Relaxed structures: GaAlN2

In GaAlN2, one Al atom in 8 (site 2 of 2) was replaced by Ge, In or Sn. All runs used one cell of 32 atoms, in which the atoms and the lattice relaxed.

Ge substituting for Al (site 2 of 2) in GaAlN2 (P3m1), 1 in 8, relaxed in PBEsol (VASP):
{"group": "P3m1", "cell": {"a": 6.325, "c": 10.242}, "sites": [["Al", "1c", "2/3", "1/3", 0.7478], ["Al", "3d", 0.1681, 0.3362, 0.7495], ["Al", "3d", 0.5002, 0.0005, 0.5026], ["Ga", "1a", 0, 0, 0.9961], ["Ga", "1c", "2/3", "1/3", 0.2522], ["Ga", "3d", 0.1684, 0.3367, 0.2498], ["Ga", "3d", 0.5007, 0.0014, 0.9965], ["Ge", "1a", 0, 0, 0.5022], ["N", "1a", 0, 0, 0.3125], ["N", "1a", 0, 0, 0.8026], ["N", "1c", "2/3", "1/3", 0.0615], ["N", "1c", "2/3", "1/3", 0.5607], ["N", "3d", 0.0003, 0.5002, 0.3173], ["N", "3d", 0.1669, 0.3339, 0.0591], ["N", "3d", 0.17, 0.34, 0.5623], ["N", "3d", 0.5008, 0.0017, 0.8043]]}

In substituting for Al (site 2 of 2) in GaAlN2 (P3m1), 1 in 8, relaxed in PBEsol (VASP):
{"group": "P3m1", "cell": {"a": 6.345, "c": 10.279}, "sites": [["Al", "1c", "2/3", "1/3", 0.7473], ["Al", "3d", 0.0021, 0.5011, 0.5041], ["Al", "3d", 0.1684, 0.3368, 0.7509], ["Ga", "1a", 0, 0, 0.9968], ["Ga", "1c", "2/3", "1/3", 0.2536], ["Ga", "3d", 0.1691, 0.3382, 0.2473], ["Ga", "3d", 0.501, 0.0021, 0.9961], ["In", "1a", 0, 0, 0.5004], ["N", "1a", 0, 0, 0.2952], ["N", "1a", 0, 0, 0.8037], ["N", "1c", "2/3", "1/3", 0.0624], ["N", "1c", "2/3", "1/3", 0.5603], ["N", "3d", 0.0009, 0.5005, 0.3171], ["N", "3d", 0.1677, 0.3354, 0.0573], ["N", "3d", 0.1795, 0.3589, 0.5678], ["N", "3d", 0.5012, 0.0024, 0.8061]]}

Sn substituting for Al (site 2 of 2) in GaAlN2 (P3m1), 1 in 8, relaxed in PBEsol (VASP):
{"group": "P3m1", "cell": {"a": 6.357, "c": 10.328}, "sites": [["Al", "1c", "2/3", "1/3", 0.7482], ["Al", "3d", 0.0001, 0.5, 0.5033], ["Al", "3d", 0.169, 0.3381, 0.753], ["Ga", "1a", 0, 0, 0.997], ["Ga", "1c", "2/3", "1/3", 0.2534], ["Ga", "3d", 0.1701, 0.3402, 0.2457], ["Ga", "3d", 0.5014, 0.0027, 0.9963], ["N", "1a", 0, 0, 0.293], ["N", "1a", 0, 0, 0.8027], ["N", "1c", "2/3", "1/3", 0.0632], ["N", "1c", "2/3", "1/3", 0.5612], ["N", "3d", 0.0011, 0.5006, 0.3177], ["N", "3d", 0.1679, 0.3358, 0.0564], ["N", "3d", 0.1792, 0.3584, 0.5688], ["N", "3d", 0.5017, 0.0033, 0.8064], ["Sn", "1a", 0, 0, 0.4982]]}
